Relaxed structures: La2Pd4Ge3Si

One point defect at a time was put into La2Pd4Ge3Si: Ge vacancy (5-fold site); Pd vacancy (site 1 of 3); La vacancy. The perfect cell has 30 atoms. Its lattice was held, and the atoms relaxed.

A neutral Ge vacancy (5-fold site) in La2Pd4Ge3Si (P-4m2), 30-atom cell, relaxed in r2SCAN:
29
Lattice="4.3647 4.3647 0 -4.3647 8.7295 0 0 0 10.0718" pbc="T T T"
Pd -0.01 4.432 0.014
Pd -2.182 6.547 0.014
Pd 2.102 6.559 0.018
Pd 0 8.729 0.012
Pd -2.102 10.9 0.018
Pd 0.01 13.027 0.014
Ge 2.182 4.365 1.241
Ge -2.185 4.368 1.309
Ge -2.18 8.726 1.309
La 0 2.182 2.515
La -0.009 6.555 2.561
La 0.009 10.903 2.561
Pd 2.182 4.365 3.784
Pd -2.167 4.347 3.859
Pd -2.198 8.747 3.859
Si 0.032 4.402 5.047
Ge -2.182 6.547 5.042
Ge 2.143 6.513 5.048
Si 0 8.729 5.05
Ge -2.143 10.946 5.048
Si -0.032 13.057 5.047
Pd 0 2.182 6.128
Pd -0.015 6.559 6.256
Pd 0.015 10.899 6.256
La -2.16 4.34 7.517
La -2.205 8.754 7.517
La 2.182 4.365 7.558
Ge -0.039 6.58 8.758
Ge 0.039 10.879 8.758

A neutral Ge vacancy (5-fold site) in La2Pd4Ge3Si (P-4m2), 30-atom cell, relaxed in PBEsol:
29
Lattice="4.3176 4.3176 0 -4.3176 8.6352 0 0 0 10.0189" pbc="T T T"
Pd -2.159 6.476 0.018
Pd 0 8.635 0.017
Ge -2.157 4.315 1.303
Ge 2.159 4.318 1.263
Ge -2.161 8.638 1.303
La 0 2.159 2.53
La -0.002 6.478 2.53
La 0.002 10.792 2.53
Pd -2.146 4.304 3.815
Pd 2.159 4.318 3.764
Pd -2.171 8.649 3.815
Si 0.019 4.345 5.023
Ge -2.159 6.476 5.014
Ge 2.13 6.455 5.024
Si 0 8.635 5.02
Ge -2.13 10.815 5.024
Si -0.019 12.925 5.023
Pd 0 2.159 6.159
Pd -0.011 6.486 6.244
Pd 0.011 10.784 6.244
La -2.141 4.299 7.485
La 2.159 4.318 7.5
La -2.177 8.654 7.485
Ge -0.01 6.487 8.734
Ge 0.01 10.784 8.734
Pd -0.005 0.019 10.001
Pd 2.14 2.165 10.001
Pd 0.005 4.299 10.001
Pd 2.177 6.471 10.001

A neutral Pd vacancy (site 1 of 3) in La2Pd4Ge3Si (P-4m2), 30-atom cell, relaxed in r2SCAN:
{"group": "C222", "cell": {"a": 6.173, "b": 18.518, "c": 10.072}, "sites": [["Ge", "2c", 0, 0.5, 0.5], ["Ge", "4h", 0, 0.164, 0.5], ["Ge", "4k", 0.25, 0.25, 0.1347], ["Ge", "8l", 0.25, 0.0849, 0.8763], ["La", "4k", 0.25, 0.25, 0.7416], ["La", "8l", 0.2496, 0.0831, 0.2487], ["Pd", "2b", 0, 0.5, 0], ["Pd", "4g", 0, 0.1689, 0], ["Pd", "4g", 0, 0.3316, 0], ["Pd", "4k", 0.25, 0.25, 0.3866], ["Pd", "8l", 0.2492, 0.0816, 0.6237], ["Si", "2d", 0, 0, 0.5], ["Si", "4h", 0, 0.3365, 0.5]]}

A neutral Pd vacancy (site 1 of 3) in La2Pd4Ge3Si (P-4m2), 30-atom cell, relaxed in PBEsol:
{"group": "C222", "cell": {"a": 6.106, "b": 18.318, "c": 10.019}, "sites": [["Ge", "2c", 0, 0.5, 0.5], ["Ge", "4h", 0, 0.164, 0.5], ["Ge", "4k", 0.25, 0.25, 0.1357], ["Ge", "8l", 0.2428, 0.0833, 0.8769], ["La", "4k", 0.25, 0.25, 0.7418], ["La", "8l", 0.2486, 0.4166, 0.2502], ["Pd", "2b", 0, 0.5, 0], ["Pd", "4g", 0, 0.1707, 0], ["Pd", "4g", 0, 0.3336, 0], ["Pd", "4k", 0.25, 0.25, 0.3852], ["Pd", "8l", 0.2492, 0.0817, 0.6253], ["Si", "2d", 0, 0, 0.5], ["Si", "4h", 0, 0.3362, 0.5]]}

A neutral La vacancy in La2Pd4Ge3Si (P-4m2), 30-atom cell, relaxed in r2SCAN:
29
Lattice="4.3647 4.3647 0 -4.3647 8.7295 0 0 0 10.0718" pbc="T T T"
Pd -0.015 4.376 0.029
Pd 2.173 6.562 0.028
Pd -4.349 8.719 0.029
Pd -2.173 10.897 0.028
Ge 2.182 4.365 1.261
Ge -2.151 8.697 1.307
Ge 2.151 8.762 1.307
La 0.011 6.544 2.61
La -0.011 10.915 2.61
Pd -2.154 4.349 3.836
Pd 2.182 4.365 3.789
Pd -2.211 8.746 3.836
Si -0.017 0.067 5.014
Ge 2.098 2.199 4.995
Si 0.017 4.298 5.014
Ge -2.182 6.547 5.027
Ge 2.267 6.531 4.995
Si 0 8.729 5.016
Pd 0.033 6.531 6.21
Pd -0.033 10.928 6.21
Pd 0 2.182 6.346
La 2.182 4.365 7.488
La -2.176 8.722 7.466
La 2.176 8.737 7.466
Ge 0 2.182 8.849
Ge -0.004 6.553 8.772
Ge 0.004 10.906 8.772
Pd -2.182 6.547 10.06
Pd 0 8.729 10.062

A neutral La vacancy in La2Pd4Ge3Si (P-4m2), 30-atom cell, relaxed in PBEsol:
29
Lattice="4.3176 4.3176 0 -4.3176 8.6352 0 0 0 10.0189" pbc="T T T"
Pd -0.015 4.331 0.022
Pd 2.147 6.491 0.021
Pd -4.303 8.622 0.022
Pd -2.147 10.78 0.021
Ge 2.159 4.318 1.27
Ge -2.134 8.609 1.314
Ge 2.134 8.661 1.314
La 0.005 6.478 2.592
La -0.005 10.792 2.592
Pd -2.134 4.304 3.807
Pd 2.159 4.318 3.76
Pd -2.184 8.648 3.807
Si -0.016 0.049 4.992
Ge 2.09 2.174 4.973
Si 0.016 4.269 4.992
Ge -2.159 6.476 5.005
Ge 2.227 6.462 4.973
Si 0 8.635 4.993
Pd 0.027 6.465 6.196
Pd -0.027 10.805 6.196
Pd 0 2.159 6.308
La 2.159 4.318 7.444
La -2.153 8.628 7.428
La 2.153 8.642 7.428
Ge -0.005 6.484 8.714
Ge 0.005 10.786 8.714
Ge 0 2.159 8.784
Pd -2.159 6.476 10.01
Pd 0 8.635 10.012
